NdLaCo10 (Pmmm)

The starting structure is Materials Project mp-1222865.

VASP relaxed the atoms and the lattice in PBE, with PBE PAW potentials (Co, La, Nd_3), a 520 eV cutoff, Gaussian smearing of 0.1 eV and 7×5×3 k-points along the computed cell's own vectors. The spins are collinear and spin–orbit coupling is left out, so no moment has an orbital part. An atom's moment is the part within a sphere round it, so the atoms' moments needn't add up to the cell's. In a test, such moments on V to Ni lay typically 0.2 to 0.4 μB from measured ordered moments. In a test, a search of spin orders like the one below ended with antiparallel spins for three in four known antiferromagnets, and with parallel ones for seven in eight ferromagnets.

Computing times, on virtual CPUs of a shared server
Method | k-points | Work | Runs | Total CPU time
PBE (VASP) | 7×5×3 | 1 cell of 12 atoms, relaxed | 7 | 22 h
A total includes any relaxation, mostly from another method's geometry, and further runs for band edges, spin states, other properties or references, whose cells and meshes can differ.

The 4f electrons of Nd are frozen in the core, as in Nd³⁺, so no computed moment includes theirs. By Hund's rules the free ion has 3.27 μB, from spin and orbit together, and a crystal's field can lower that. The PBE formation energy is against the pure elements, each relaxed by the same method, and has no fitted corrections. In a test on known compounds, such values lay typically 0.05 eV per atom from measured enthalpies, and over 0.18 in one case of ten. It doesn't show whether the crystal is stable against other compounds.

The crystal is orthorhombic, Pmmm (No. 47), with a = 3.943 Å, b = 5.006 Å, c = 8.751 Å. These and the sites are of the conventional cell, and the computed one has 12 atoms.

Element | Site | Position | Spin moment in PBE, without the 4f electrons of Nd (μB)
Co | 2q | 0, 0, 0.3268 | 1.53
Co | 2r | 0, 1/2, 0.1684 | 1.52
Co | 1d | 1/2, 0, 1/2 | 1.52
Co | 1f | 1/2, 1/2, 0 | 1.51
Co | 4v | 1/2, 0.2544, 0.2548 | 1.52
La | 1a | 0, 0, 0 | −0.23
Nd | 1g | 0, 1/2, 1/2 | −0.23

Net spin moment of the 12-atom cell, without the 4f electrons of Nd: PBE gives 14.07 μB
Formation energy: PBE gives −0.026 eV/atom
Volume: PBE gives 14.39 Å³ per atom

In PBE the state given has parallel spins, and no gap or one of under 0.1 eV. Its spins started with sizes of 2.5 μB on Co. The crystal was first relaxed from a start with parallel spins, and two other patterns of signs were then tried at that geometry. The first state is the one given. The nearest other had antiparallel spins that cancel, and lay 36 meV per atom of Co above it. An order that wasn't tried may lie lower. The relaxation kept the symmetry of the atoms and their starting spins. Any distortions of under 0.02 Å were then averaged out.